Relaxed structures: FeP

One point defect at a time was put into FeP: Fe vacancy; N interstitial; C interstitial. The perfect cell has 32 atoms. Its lattice was held, and the atoms relaxed.

FeP (Pnma), spin-polarized, relaxed in PBEsol:
{"group": "Pnma", "cell": {"a": 5.099, "b": 3.005, "c": 5.709}, "sites": [["Fe", "4c", 0.0014, 0.75, 0.2016], ["P", "4c", 0.1905, 0.75, 0.5668]]}

A neutral Fe vacancy in FeP (Pnma), 32-atom cell, spin-polarized, relaxed in PBEsol:
31
Lattice="-5.0988 5.7088 0 -5.0988 -5.7088 0 5.0988 0 6.0099" pbc="T T T"
P -4.06 -2.455 0.82
P -6.697 -0.4 0.82
P -1.517 -0.318 0.82
Fe -5.088 1.147 0.82
Fe -7.692 1.685 0.82
Fe -2.474 1.719 0.82
P -4.12 3.236 0.82
P -0.96 -3.232 2.315
Fe -2.543 -1.697 2.302
Fe -5.105 -1.192 2.287
Fe -0.008 -1.126 2.278
P -3.516 0.379 2.325
P 1.528 0.402 2.307
P -0.991 2.43 2.328
Fe -2.557 3.99 2.347
Fe -2.552 -4.002 3.798
P -4.129 -2.462 3.831
P 0.969 -2.462 3.819
P -1.583 -0.377 3.827
Fe -5.102 1.149 3.801
Fe -0.003 1.149 3.849
P -1.583 5.332 3.824
Fe -2.552 1.707 3.852
P -0.991 -3.278 5.323
Fe -2.557 -1.719 5.303
Fe 2.555 -1.697 5.348
P -3.57 0.402 5.344
P 1.583 0.379 5.326
P -0.96 2.477 5.335
Fe -0.007 -1.192 5.364
Fe -0.008 4.582 5.372

A neutral N interstitial in FeP (Pnma), 32-atom cell, spin-polarized, relaxed in PBEsol:
33
Lattice="-5.0988 5.7088 0 -5.0988 -5.7088 0 5.0988 0 6.0099" pbc="T T T"
Fe -5.044 -4.477 0.82
P -4.578 -2.295 0.82
N -2.953 -2.289 0.82
P -6.591 -0.452 0.82
P -1.483 -0.374 0.82
Fe -5.04 1.114 0.82
Fe -7.538 1.67 0.82
Fe -2.505 1.671 0.82
P -4.033 3.234 0.82
P -3.452 -5.337 2.293
Fe 0.055 -1.166 2.284
P -3.489 0.385 2.349
P -5.953 2.445 2.348
P -0.976 2.446 2.382
Fe -2.504 3.984 2.398
Fe -2.49 -1.703 2.493
Fe -5.083 -1.116 2.509
Fe -2.484 -4.023 3.793
P -4.081 -2.507 3.848
P -6.631 -0.324 3.827
P -1.532 -0.324 3.824
Fe 0.078 1.15 3.772
P -4.081 3.202 3.802
Fe -5.021 1.15 3.879
Fe -2.484 1.686 3.858
Fe 0.016 -1.116 5.141
Fe 2.608 -1.703 5.158
P -0.976 -3.262 5.268
Fe -2.504 -1.725 5.253
P 1.61 0.385 5.301
P -0.854 2.445 5.303
P -3.452 0.371 5.358
Fe 0.055 4.543 5.366

A neutral C interstitial in FeP (Pnma), 32-atom cell, spin-polarized, relaxed in PBEsol:
33
Lattice="-5.0988 5.7088 0 -5.0988 -5.7088 0 5.0988 0 6.0099" pbc="T T T"
Fe -5.058 -4.493 0.82
P -4.488 -2.347 0.82
C -2.786 -2.142 0.82
P -6.576 -0.439 0.82
P -1.523 -0.435 0.82
Fe -5.043 1.1 0.82
Fe -2.516 1.636 0.82
Fe -7.56 1.718 0.82
P -4.058 3.216 0.82
P -3.46 -5.325 2.289
Fe 0.043 -1.173 2.285
P -5.978 2.435 2.348
Fe -2.51 3.996 2.341
P -3.503 0.376 2.361
P -0.968 2.456 2.366
Fe -2.484 -1.704 2.546
Fe -5.081 -1.13 2.501
Fe -2.493 -4.018 3.831
P -6.631 -0.323 3.801
P -1.532 -0.323 3.849
Fe 0.068 1.146 3.774
Fe -2.493 1.691 3.82
P -4.092 3.201 3.782
P -4.092 -2.508 3.869
Fe -5.031 1.146 3.876
Fe 2.614 -1.704 5.105
Fe 0.018 -1.13 5.149
P -0.968 -3.253 5.285
Fe -2.51 -1.713 5.309
P 1.596 0.376 5.29
P -0.879 2.435 5.302
P -3.46 0.384 5.362
Fe 0.043 4.536 5.365
